Al2Ga2P2AsSb (C2)

Al2Ga2P2AsSb was modelled from Ga4P2AsSb (I-4; itself made from GaAs by substitution) by making a 1 + 1 superlattice of Ga and Al (001) planes.

We optimised the atoms and lattice with plane-wave PBEsol in VASP, keeping the symmetry. We then ran the hybrid HSE06@PBE (GPAW) and r2SCAN (VASP) on the result. For comparison we relaxed it with the machine-learned potential PET-OMat-S.

Computing times, on virtual CPUs of a shared server
Method | k-points | One run
PBEsol (VASP) | 5×5×5 | not given
r2SCAN (VASP) | 5×5×5 | not given
HSE06@PBE (GPAW) | 3×3×3 | 80 s on 2 CPUs
PET-OMat-S | n/a | under 1 s on 1 CPU
One run is the wall time to compute the 8-atom cell from scratch, at fixed geometry with those k-points, plus any analysis of its bands, orbitals and charges, which differs between methods.

The formation energy's elemental references include orthorhombic P.

The crystal is monoclinic (C2). Its primitive cell in extended XYZ format, in Å:
8
Lattice="5.684 0.001 0 0.001 5.683 0 2.8425 2.842 5.6523" pbc="T T T"
P 5.685 2.843 2.813
P 5.685 5.684 0.004
Al 7.033 7.257 4.293
Al 4.337 4.111 4.293
Ga 4.398 1.485 1.365
Ga 1.287 4.199 1.365
As 5.685 5.684 5.646
Sb 2.843 5.684 2.83

Al has 1 As at 2.47, 2 P at 2.37 to 2.39 and 1 Sb at 2.62 Å; Ga has 1 As at 2.48, 2 P at 2.37 to 2.39 and 1 Sb at 2.60 Å.

Property | Method and value
Band gap (eV) | PBEsol gives 0.86, HSE06@PBE gives 1.62, r2SCAN gives 1.28
Formation energy (eV/atom) | PBEsol gives −0.335, PET-OMat-S gives −0.370
Volume per atom (Å³) | PBEsol gives 22.82, PET-OMat-S gives 23.59
Bulk modulus (GPa) | PET-OMat-S gives 65
Harmonic-mean electron mass (m_e) | PBEsol gives 0.146
Harmonic-mean hole mass (m_e) | PBEsol gives 0.22

In PBEsol the gap is indirect; the valence edge is mainly P p and Sb p.

At 0 K, PET-OMat-S finds no imaginary vibration in a supercell of 64 atoms.